Relaxed structures: CdO

Films of CdO with (110) faces were cut to different thicknesses. Each has the bulk's composition, and bare surfaces. The in-plane lattice was held at the bulk's, and all atoms relaxed.

CdO (F-43m), relaxed in PBE (GPAW):
{"group": "F-43m", "cell": {"a": 5.127}, "sites": [["Cd", "4a", 0, 0, 0], ["O", "4c", 0.25, 0.25, 0.25]]}

The (110) surface of CdO (F-43m), 3.6 Å film, relaxed in PBE (GPAW):
4
Lattice="5.1266 0 0 0 3.6251 0 0 0 14.82" pbc="T T F"
O 1.44 0 6.488
Cd 2.405 1.813 6.892
Cd 4.969 0 7.928
O 4.003 1.813 8.332

The (110) surface of CdO (F-43m), 7.3 Å film, relaxed in PBE (GPAW):
8
Lattice="5.1266 0 0 0 3.6251 0 0 0 18.4601" pbc="T T F"
O 1.371 0 6.498
Cd 2.385 1.813 6.77
Cd 0.03 0 8.244
O 3.905 1.813 8.354
O 1.341 0 10.106
Cd 2.593 1.813 10.216
Cd 4.948 0 11.69
O 3.934 1.813 11.963

The (110) surface of CdO (F-43m), 10.9 Å film, relaxed in PBE (GPAW):
12
Lattice="5.1266 0 0 0 3.6251 0 0 0 22.1001" pbc="T T F"
O 1.346 0 6.508
Cd 2.359 1.813 6.762
Cd 0.02 0 8.279
O 3.888 1.813 8.341
O 1.32 0 10.116
Cd 2.602 1.813 10.182
Cd 0.039 0 11.918
O 3.884 1.813 11.984
O 1.325 0 13.759
Cd 2.583 1.813 13.822
Cd 4.922 0 15.338
O 3.909 1.813 15.592

The (110) surface of CdO (F-43m), 14.6 Å film, relaxed in PBE (GPAW):
16
Lattice="5.1266 0 0 0 3.6251 0 0 0 25.7402" pbc="T T F"
O 1.333 0 6.517
Cd 2.346 1.813 6.764
Cd 0.009 0 8.29
O 3.877 1.813 8.341
O 1.308 0 10.127
Cd 2.589 1.813 10.179
Cd 0.039 0 11.947
O 3.881 1.813 11.974
O 1.318 0 13.767
Cd 2.602 1.813 13.793
Cd 0.025 0 15.561
O 3.871 1.813 15.613
O 1.314 0 17.399
Cd 2.572 1.813 17.45
Cd 4.909 0 18.976
O 3.896 1.813 19.224
